Computed properties of In2GaBSbP3 (Pmm2)

In2GaBSbP3 was built from In2GaBSb4 (Pmm2; itself made from InGaSb2 by substitution) by replacing 75% of the Sb by P in an ordered pattern.

We optimised the atoms and lattice with plane-wave r2SCAN in our DFT code, keeping the symmetry. For comparison we relaxed it with the hybrid HSE06 (our DFT code) and PBEsol (our DFT code).

Computing times, on virtual CPUs of a shared Intel Xeon server
Method | k-points | One run
r2SCAN (our DFT code) | 9×5×6 | 2.4 min on 1 CPU
PBEsol (our DFT code) | 9×5×6 | 1.7 min on 1 CPU
r2SCAN-L (VASP) | 9×5×6 | not given
HSE06 (our DFT code) | 9×5×6 | 1.9 min on 6 CPUs
One run is the wall time to compute the 8-atom cell from scratch, at fixed geometry with those k-points, plus any analysis of its bands, orbitals and charges, which differs between methods.

Spin-orbit coupling is left out of the properties listed below, though the crystal holds Sb. The formation energy's elemental references include orthorhombic P. The hardness isn't simulated, but is estimated as 0.151 times the shear modulus, by Teter's empirical rule. In tests on known covalent crystals, that was typically within 20% of the measured hardness, and at times 50% off. It leaves out the hardening of real samples by alloying, dopants and other defects.

Property | r2SCAN | HSE06 | PBEsol
Band gap (eV) | 0.55 | 0.97 | 0.24
Formation energy (eV/atom) | −0.146 | −0.126 | −0.043
Volume per atom (Å³) | 22.30 | 22.21 | 21.96
Bulk modulus (GPa) | n/a | n/a | 75
Vickers hardness estimate (GPa) | n/a | n/a | 6.2
Harmonic-mean hole mass (m_e) | 0.19 | 0.22 | n/a

In r2SCAN the gap is direct; the valence edge is mainly P p and Sb p.

At 0 K, r2SCAN finds no imaginary vibration at the zone centre. Its r2SCAN energy of mixing from In2GaBSb4 and In2GaBP4 in the Pmm2 structure is +3 meV/atom.

The crystal is orthorhombic (Pmm2). Its primitive cell in extended XYZ format, in Å:
8
Lattice="3.9552 0 0 0 7.7675 0 0 0 5.8063" pbc="T T T"
B 0 3.884 0.246
Ga 0 0 5.702
In 1.978 1.97 2.818
In 1.978 5.798 2.818
P 1.978 0 4.372
P 0 2.108 1.24
P 0 5.66 1.24
Sb 1.978 3.884 4.791